Relaxed structures: Au5In9Sn

In Au5In9Sn, one Au atom in 15 (site 1 of 5) was replaced by Zn or Pd. All runs used one cell of 45 atoms, in which the atoms and the lattice relaxed.

Au5In9Sn (Cm), relaxed in PBEsol:
{"group": "Cm", "cell": {"a": 8.061, "b": 4.639, "c": 19.015, "beta": 98.13}, "sites": [["Au", "2a", 0.0001, 0, 0.0001], ["Au", "2a", 0.0999, 0.5, 0.8016], ["Au", "2a", 0.1995, 0, 0.6001], ["Au", "2a", 0.3002, 0.5, 0.399], ["Au", "2a", 0.4004, 0, 0.1995], ["In", "2a", 0.0506, 0.5, 0.6523], ["In", "2a", 0.0507, 0, 0.1504], ["In", "2a", 0.1495, 0, 0.4473], ["In", "2a", 0.1504, 0.5, 0.9512], ["In", "2a", 0.2496, 0, 0.7513], ["In", "2a", 0.25, 0.5, 0.2489], ["In", "2a", 0.3499, 0, 0.0493], ["In", "2a", 0.4495, 0.5, 0.8496], ["In", "2a", 0.4504, 0, 0.3496], ["Sn", "2a", 0.3492, 0.5, 0.5498]]}

Zn substituting for Au (site 1 of 5) in Au5In9Sn (Cm), 1 in 15, relaxed in PBEsol:
45
Lattice="6.9757 -4.0274 -0.0095 6.9674 4.013 -0.0047 -2.3446 1.3536 18.8294" pbc="T T T"
Au 4.65 -0.006 -0.002
Au 9.297 -0.011 -0.006
In 6.975 -1.371 0.918
In 2.311 -1.334 0.922
In 4.666 2.685 0.923
In 0 0 2.817
In 4.647 -0.002 2.834
In 9.292 -0.011 2.829
Au 6.969 -1.352 3.75
Au 2.322 -1.341 3.752
Au 4.647 2.681 3.754
In 4.647 -2.683 4.677
In 2.322 1.339 4.68
In 6.969 1.332 4.675
In 2.319 -1.339 6.576
In 6.969 -1.344 6.575
In 4.641 2.677 6.58
Au 4.645 -2.682 7.513
Au 2.32 1.341 7.508
Au 6.966 1.333 7.503
In -0.001 0.001 8.407
In 4.642 -0.001 8.413
In 9.289 -0.006 8.408
Sn 2.306 1.347 10.348
Sn 6.954 1.342 10.343
Sn 4.628 -2.672 10.356
Au -0.018 0.01 11.29
Au 4.63 0.007 11.294
Au 9.277 0 11.289
In 2.311 -1.334 12.279
In 6.96 -1.337 12.272
In 4.63 2.682 12.277
In -0.02 0.011 14.146
In 4.628 0.006 14.142
In 9.277 0.002 14.137
Au 2.31 -1.333 15.089
Au 6.954 -1.34 15.082
Au 4.629 2.688 15.086
In 4.635 -2.676 16.005
In 2.308 1.347 15.994
In 6.954 1.341 15.989
In 2.323 -1.341 17.908
In 6.935 -1.346 17.903
In 4.625 2.707 17.908
Zn -2.342 1.352 18.826

Zn substituting for Au (site 1 of 5) in Au5In9Sn (Cm), 1 in 15, relaxed in r2SCAN:
45
Lattice="7.0133 -4.0491 -0.004 7.0081 4.0402 -0.002 -2.3459 1.3544 18.9032" pbc="T T T"
Au 4.675 -0.004 0.002
Au 9.35 -0.007 0
In 7.014 -1.377 0.925
In 2.323 -1.341 0.926
In 4.694 2.704 0.927
In 0.003 -0.002 2.83
In 9.347 -0.009 2.849
In 4.676 -0.001 2.851
Au 2.339 -1.35 3.769
Au 7.011 -1.359 3.77
Au 4.678 2.697 3.772
In 4.675 -2.699 4.698
In 2.34 1.346 4.697
In 7.012 1.341 4.695
In 7.015 -1.354 6.607
In 2.338 -1.35 6.606
In 4.675 2.691 6.609
Au 4.677 -2.7 7.546
Au 2.342 1.347 7.536
Au 7.012 1.339 7.534
In 0.006 -0.004 8.434
In 4.675 -0.003 8.445
In 9.348 -0.007 8.443
Sn 4.658 -2.689 10.405
Sn 2.325 1.353 10.392
Sn 6.998 1.35 10.39
Au -0.013 0.007 11.334
Au 4.662 0.006 11.343
Au 9.333 0 11.341
In 2.329 -1.344 12.33
In 7.003 -1.346 12.325
In 4.662 2.697 12.327
In -0.014 0.008 14.208
In 4.661 0.003 14.207
In 9.336 0.002 14.205
Au 7 -1.349 15.148
Au 4.663 2.702 15.15
Au 2.328 -1.344 15.152
In 4.667 -2.695 16.071
In 7.001 1.347 16.054
In 2.329 1.352 16.056
In 2.346 -1.355 17.983
In 6.984 -1.358 17.981
In 4.663 2.72 17.983
Zn -2.344 1.353 18.899

Zn substituting for Au (site 1 of 5) in Au5In9Sn (Cm), 1 in 15, relaxed in HSE06:
45
Lattice="7.0361 -4.0623 -0.0054 7.0252 4.0435 -0.0027 -2.3565 1.3605 18.9521" pbc="T T T"
Au 4.689 -0.007 -0.001
Au 9.376 -0.014 -0.004
In 7.033 -1.377 0.935
In 2.336 -1.349 0.936
In 4.698 2.703 0.938
In 0.004 -0.002 2.85
In 4.691 -0.005 2.859
In 9.375 -0.016 2.857
Au 2.347 -1.355 3.785
Au 7.032 -1.366 3.785
Au 4.689 2.699 3.788
In 4.688 -2.707 4.716
In 2.344 1.348 4.717
In 7.03 1.339 4.714
In 2.344 -1.353 6.628
In 7.035 -1.362 6.628
In 4.686 2.694 6.631
Au 4.69 -2.708 7.57
Au 2.345 1.349 7.562
Au 7.03 1.338 7.56
In 0.004 -0.002 8.46
In 4.686 -0.005 8.469
In 9.373 -0.012 8.467
Sn 4.67 -2.696 10.431
Sn 7.015 1.35 10.416
Sn 2.328 1.356 10.419
Au -0.016 0.009 11.361
Au 4.672 0.005 11.367
Au 9.356 -0.005 11.365
In 7.021 -1.352 12.349
In 2.335 -1.348 12.354
In 4.671 2.701 12.352
In -0.015 0.008 14.239
In 4.673 0.002 14.237
In 9.36 -0.004 14.234
Au 7.02 -1.356 15.177
Au 2.335 -1.348 15.182
Au 4.674 2.704 15.18
In 4.681 -2.703 16.096
In 7.019 1.346 16.089
In 2.333 1.354 16.091
In 2.344 -1.353 18.017
In 7.01 -1.361 18.015
In 4.673 2.715 18.018
Zn -2.354 1.359 18.946

Pd substituting for Au (site 1 of 5) in Au5In9Sn (Cm), 1 in 15, relaxed in PBEsol:
45
Lattice="6.9632 -4.0202 0.0147 6.9587 4.0124 0.0074 -2.291 1.3227 18.778" pbc="T T T"
Pd 6.962 -4.019 0.018
Au 4.64 -0.003 0.01
Au 9.281 -0.004 0.017
In 6.963 -1.392 0.901
In 2.279 -1.316 0.892
In 4.683 2.698 0.894
In 0.007 -0.004 2.75
In 4.649 -0.007 2.812
In 9.289 -0.01 2.82
Au 2.331 -1.346 3.728
Au 6.971 -1.347 3.737
Au 4.648 2.669 3.729
In 4.66 -2.69 4.665
In 2.323 1.327 4.658
In 6.971 1.337 4.666
In 2.339 -1.35 6.551
In 6.978 -1.348 6.56
In 4.652 2.664 6.553
Au 4.659 -2.69 7.491
Au 2.334 1.327 7.488
Au 6.977 1.327 7.496
In 0.014 -0.008 8.406
In 4.657 -0.013 8.412
In 9.298 -0.014 8.419
Sn 4.659 -2.69 10.331
Sn 2.334 1.329 10.328
Sn 6.975 1.326 10.335
Au 0.015 -0.009 11.283
Au 4.658 -0.016 11.288
Au 9.301 -0.013 11.295
In 6.985 -1.351 12.282
In 2.337 -1.349 12.275
In 4.658 2.659 12.275
In 0.011 -0.006 14.131
In 4.658 -0.019 14.138
In 9.305 -0.012 14.145
Au 2.339 -1.35 15.083
Au 6.98 -1.352 15.09
Au 4.657 2.664 15.083
In 4.664 -2.693 16.047
In 2.34 1.325 15.984
In 6.981 1.323 15.992
In 2.392 -1.381 17.909
In 6.946 -1.383 17.915
In 4.666 2.709 17.908

Pd substituting for Au (site 1 of 5) in Au5In9Sn (Cm), 1 in 15, relaxed in r2SCAN:
45
Lattice="7.001 -4.042 0.0192 6.9947 4.0311 0.0096 -2.2945 1.3247 18.875" pbc="T T T"
Pd 6.998 -4.04 0.023
Au 4.662 -0.003 0.011
Au 9.328 -0.005 0.021
In 6.999 -1.4 0.91
In 2.29 -1.322 0.897
In 4.706 2.712 0.9
In 0.011 -0.006 2.763
In 4.677 -0.011 2.829
In 9.342 -0.014 2.838
Au 2.348 -1.356 3.748
Au 7.013 -1.357 3.76
Au 4.676 2.678 3.75
In 4.689 -2.707 4.691
In 2.339 1.331 4.682
In 7.012 1.34 4.692
In 2.358 -1.362 6.583
In 7.022 -1.361 6.595
In 4.683 2.672 6.585
Au 4.692 -2.709 7.53
Au 2.354 1.328 7.525
Au 7.021 1.329 7.535
In 0.021 -0.012 8.449
In 4.688 -0.018 8.457
In 9.354 -0.02 8.466
Sn 4.69 -2.708 10.387
Sn 2.351 1.332 10.381
Sn 7.016 1.328 10.391
Au 0.02 -0.011 11.345
Au 4.687 -0.02 11.352
Au 9.355 -0.018 11.361
In 2.354 -1.359 12.344
In 4.687 2.669 12.344
In 7.026 -1.362 12.354
In 0.015 -0.009 14.209
In 4.687 -0.024 14.218
In 9.358 -0.016 14.228
Au 2.354 -1.359 15.165
Au 7.021 -1.362 15.174
Au 4.684 2.674 15.164
In 4.693 -2.71 16.134
In 2.356 1.329 16.069
In 7.021 1.326 16.078
In 2.412 -1.393 18.006
In 6.989 -1.396 18.014
In 4.697 2.718 18.004

Pd substituting for Au (site 1 of 5) in Au5In9Sn (Cm), 1 in 15, relaxed in HSE06:
45
Lattice="7.014 -4.0495 0.0224 7.0073 4.0379 0.0112 -2.2924 1.3235 18.9034" pbc="T T T"
Pd 7.01 -4.047 0.026
Au 4.67 -0.002 0.012
Au 9.344 -0.005 0.023
In 7.012 -1.404 0.914
In 2.295 -1.325 0.899
In 4.715 2.716 0.903
In 0.012 -0.007 2.766
In 4.687 -0.012 2.835
In 9.361 -0.015 2.846
Au 2.354 -1.359 3.755
Au 7.028 -1.362 3.768
Au 4.687 2.682 3.757
In 4.701 -2.714 4.704
In 2.346 1.332 4.693
In 7.027 1.34 4.704
In 2.365 -1.366 6.594
In 7.038 -1.365 6.608
In 4.695 2.675 6.597
Au 4.704 -2.716 7.548
Au 2.362 1.328 7.542
Au 7.038 1.328 7.553
In 0.024 -0.014 8.463
In 4.701 -0.02 8.473
In 9.375 -0.023 8.484
Sn 4.702 -2.715 10.406
Sn 2.359 1.333 10.399
Sn 7.033 1.328 10.41
Au 0.024 -0.014 11.36
Au 4.699 -0.022 11.369
Au 9.376 -0.021 11.38
In 2.364 -1.365 12.363
In 7.044 -1.368 12.374
In 4.7 2.671 12.363
In 0.018 -0.011 14.229
In 4.699 -0.025 14.241
In 9.379 -0.018 14.252
Au 2.363 -1.364 15.188
Au 7.037 -1.367 15.199
Au 4.695 2.677 15.188
In 2.364 1.329 16.093
In 7.039 1.326 16.104
In 4.707 -2.717 16.162
In 2.422 -1.398 18.034
In 7.007 -1.401 18.042
In 4.71 2.72 18.031
